Relaxed structures: Al5GaN6

The amount of Zn in Al5GaN6 was varied, by putting it in place of one Al atom (site 2 of 2) in cells of 36 and 12 atoms. In each cell the atoms and the lattice relaxed.

Al5GaN6 (P31m), relaxed in LDA (Quantum ESPRESSO):
{"group": "P31m", "cell": {"a": 5.371, "c": 4.993}, "sites": [["Al", "2b", "1/3", "2/3", 0.9976], ["Al", "3c", 0, 0.6647, 0.497], ["Ga", "1a", 0, 0, 0.9981], ["N", "1a", 0, 0, 0.3879], ["N", "2b", "1/3", "2/3", 0.3761], ["N", "3c", 0, 0.6591, 0.8752]]}

Al5GaN6 (P31m), relaxed in LAK (VASP):
{"group": "P31m", "cell": {"a": 5.42, "c": 5.039}, "sites": [["Al", "2b", "1/3", "2/3", 0.0024], ["Al", "3c", 0, 0.336, 0.5027], ["Ga", "1a", 0, 0, 0.003], ["N", "1a", 0, 0, 0.6094], ["N", "2b", "1/3", "2/3", 0.6243], ["N", "3c", 0, 0.3437, 0.1254]]}

Zn substituting for Al (site 2 of 2) in Al5GaN6 (P31m), 6.67% Zn, spin-polarized, relaxed in LDA (Quantum ESPRESSO):
{"group": "R3", "cell": {"a": 9.313, "c": 15.052}, "sites": [["Al", "3a", 0, 0, 0.1097], ["Al", "3a", 0, 0, 0.4433], ["Al", "9b", 0.0004, 0.3342, 0.1108], ["Al", "9b", 0.1098, 0.2215, 0.2764], ["Al", "9b", 0.1099, 0.222, 0.9443], ["Al", "9b", 0.1102, 0.2218, 0.6095], ["Ga", "9b", 0.0001, 0.6662, 0.1108], ["N", "3a", 0, 0, 0.236], ["N", "3a", 0, 0, 0.569], ["N", "3a", 0, 0, 0.9106], ["N", "9b", 0.0003, 0.3335, 0.9028], ["N", "9b", 0.0005, 0.6669, 0.9065], ["N", "9b", 0.1036, 0.5485, 0.4004], ["N", "9b", 0.1063, 0.2197, 0.4024], ["N", "9b", 0.1066, 0.221, 0.0702], ["Zn", "3a", 0, 0, 0.7793]]}

Zn substituting for Al (site 2 of 2) in Al5GaN6 (P31m), 20% Zn, spin-polarized, relaxed in LDA (Quantum ESPRESSO):
12
Lattice="0 -5.0842 0 2.6881 0 4.656 -5.3762 0 0" pbc="T T T"
Al -1.792 -5.065 0
N -1.792 -3.187 0
N -3.526 -0.674 0.041
N -0.89 -0.674 1.481
Ga 0.896 -5.073 1.552
N 0.896 -3.14 1.552
Al -0.905 -2.558 1.551
Zn -1.792 -5.072 3.104
N -1.792 -3.085 3.104
Al 1.795 -2.558 3.112
N 1.727 -0.674 3.134
Al -0.89 -2.558 4.649

Zn substituting for Al (site 2 of 2) in Al5GaN6 (P31m), 20% Zn, spin-polarized, relaxed in LAK (VASP) (doubtful):
12
Lattice="0 -5.1363 0 2.7291 0 4.7269 -5.4582 0 0" pbc="T T T"
Al -1.819 -5.124 0
N -1.819 -3.229 0
Al -3.624 -2.583 0
N -3.553 -0.689 0.061
N -0.9 -0.689 1.471
Ga 0.91 -5.124 1.576
N 0.91 -3.158 1.576
Al -0.917 -2.583 1.563
N -1.819 -3.078 3.151
Al 1.812 -2.583 3.164
N 1.723 -0.689 3.195
Zn -1.819 -0.003 3.151
